Relaxed structures: Hf2Mo3Si

The amount of Zr in Hf2Mo3Si was varied, by putting it in place of one Hf atom in cells of 36 and 12 atoms. In each cell the atoms and the lattice relaxed.

Hf2Mo3Si (P63/mmc), relaxed in HSE06:
{"group": "P6_3/mmc", "cell": {"a": 5.264, "c": 8.563}, "sites": [["Hf", "4f", "1/3", "2/3", 0.0627], ["Mo", "6h", 0.1712, 0.3425, 0.75], ["Si", "2a", 0, 0, 0]]}

Zr substituting for Hf in Hf2Mo3Si (P63/mmc), 8.33% Zr, relaxed in r2SCAN:
{"group": "P31m", "cell": {"a": 9.111, "c": 8.606}, "sites": [["Hf", "1a", 0, 0, 0.4366], ["Hf", "2b", "1/3", "2/3", 0.0636], ["Hf", "2b", "1/3", "2/3", 0.4365], ["Hf", "3c", 0, 0.3335, 0.5636], ["Hf", "3c", 0, 0.3343, 0.9362], ["Mo", "3c", 0, 0.4959, 0.2501], ["Mo", "3c", 0, 0.8375, 0.7493], ["Mo", "6d", 0.1629, 0.334, 0.2504], ["Mo", "6d", 0.1708, 0.667, 0.75], ["Si", "3c", 0, 0.6664, 0], ["Si", "3c", 0, 0.6666, 0.5], ["Zr", "1a", 0, 0, 0.063]]}

Zr substituting for Hf in Hf2Mo3Si (P63/mmc), 8.33% Zr, relaxed in PBEsol:
{"group": "P31m", "cell": {"a": 9.04, "c": 8.555}, "sites": [["Hf", "1a", 0, 0, 0.5639], ["Hf", "2b", "1/3", "2/3", 0.5638], ["Hf", "2b", "1/3", "2/3", 0.936], ["Hf", "3c", 0, 0.6659, 0.0641], ["Hf", "3c", 0, 0.6665, 0.436], ["Mo", "3c", 0, 0.1628, 0.2506], ["Mo", "3c", 0, 0.5038, 0.7499], ["Mo", "6d", 0.1632, 0.8292, 0.7496], ["Mo", "6d", 0.1705, 0.5035, 0.25], ["Si", "3c", 0, 0.3334, 0], ["Si", "3c", 0, 0.3335, 0.5], ["Zr", "1a", 0, 0, 0.9367]]}

Zr substituting for Hf in Hf2Mo3Si (P63/mmc), 8.33% Zr, relaxed in r2SCAN+D3(BJ):
{"group": "P31m", "cell": {"a": 9.068, "c": 8.57}, "sites": [["Hf", "1a", 0, 0, 0.5634], ["Hf", "2b", "1/3", "2/3", 0.5635], ["Hf", "2b", "1/3", "2/3", 0.9364], ["Hf", "3c", 0, 0.3335, 0.4364], ["Hf", "3c", 0, 0.3342, 0.0638], ["Mo", "3c", 0, 0.496, 0.7499], ["Mo", "3c", 0, 0.8374, 0.2507], ["Mo", "6d", 0.163, 0.334, 0.7496], ["Mo", "6d", 0.1707, 0.667, 0.25], ["Si", "3c", 0, 0.6664, 0], ["Si", "3c", 0, 0.6666, 0.5], ["Zr", "1a", 0, 0, 0.937]]}

Zr substituting for Hf in Hf2Mo3Si (P63/mmc), 8.33% Zr, relaxed in HSE06:
{"group": "P31m", "cell": {"a": 9.106, "c": 8.582}, "sites": [["Hf", "1a", 0, 0, 0.563], ["Hf", "2b", "1/3", "2/3", 0.5629], ["Hf", "2b", "1/3", "2/3", 0.937], ["Hf", "3c", 0, 0.666, 0.0631], ["Hf", "3c", 0, 0.6665, 0.437], ["Mo", "3c", 0, 0.1621, 0.2505], ["Mo", "3c", 0, 0.5045, 0.7499], ["Mo", "6d", 0.1625, 0.8287, 0.7497], ["Mo", "6d", 0.1712, 0.5042, 0.25], ["Si", "3c", 0, 0.3333, 0], ["Si", "3c", 0, 0.3335, 0.5], ["Zr", "1a", 0, 0, 0.9374]]}

Zr substituting for Hf in Hf2Mo3Si (P63/mmc), 25% Zr, relaxed in r2SCAN:
12
Lattice="5.26 0 0 -2.63 4.5553 0 0 0 8.6274" pbc="T T T"
Si 0 0 0
Zr 0 3.037 0.542
Mo 1.346 0.777 2.165
Mo 3.914 0.777 2.165
Mo 2.63 3.001 2.165
Hf 0 3.037 3.77
Si 0 0 4.314
Hf 2.63 1.518 4.861
Mo 0 1.554 6.464
Mo -1.285 3.779 6.464
Mo 1.285 3.779 6.464
Hf 2.63 1.518 8.075

Zr substituting for Hf in Hf2Mo3Si (P63/mmc), 25% Zr, relaxed in PBEsol:
12
Lattice="5.2187 0 0 -2.6094 4.5195 0 0 0 8.5729" pbc="T T T"
Si 0 0 0
Zr 0 3.013 0.541
Mo 1.334 0.77 2.151
Mo 3.885 0.77 2.151
Mo 2.609 2.979 2.151
Hf 0 3.013 3.743
Si 0 0 4.287
Hf 2.609 1.507 4.833
Mo 0 1.539 6.424
Mo -1.276 3.75 6.424
Mo 1.276 3.75 6.424
Hf 2.609 1.507 8.022

Zr substituting for Hf in Hf2Mo3Si (P63/mmc), 25% Zr, relaxed in r2SCAN+D3(BJ):
12
Lattice="5.2354 0 0 -2.6177 4.534 0 0 0 8.5899" pbc="T T T"
Si 0 0 0
Zr 0 3.023 0.54
Mo 1.339 0.773 2.155
Mo 3.896 0.773 2.155
Mo 2.618 2.987 2.155
Hf 0 3.023 3.754
Si 0 0 4.296
Hf 2.618 1.511 4.84
Mo 0 1.546 6.436
Mo -1.279 3.761 6.436
Mo 1.279 3.761 6.436
Hf 2.618 1.511 8.04

Zr substituting for Hf in Hf2Mo3Si (P63/mmc), 25% Zr, relaxed in HSE06:
12
Lattice="5.2618 0 0 -2.6309 4.5569 0 0 0 8.5885" pbc="T T T"
Si 0 0 0.001
Zr 0 3.038 0.536
Mo 1.352 0.78 2.153
Mo 3.91 0.78 2.153
Mo 2.631 2.996 2.153
Hf 0 3.038 3.755
Si 0 0 4.294
Hf 2.631 1.519 4.835
Mo 0 1.56 6.437
Mo -1.28 3.777 6.437
Mo 1.28 3.777 6.437
Hf 2.631 1.519 8.046
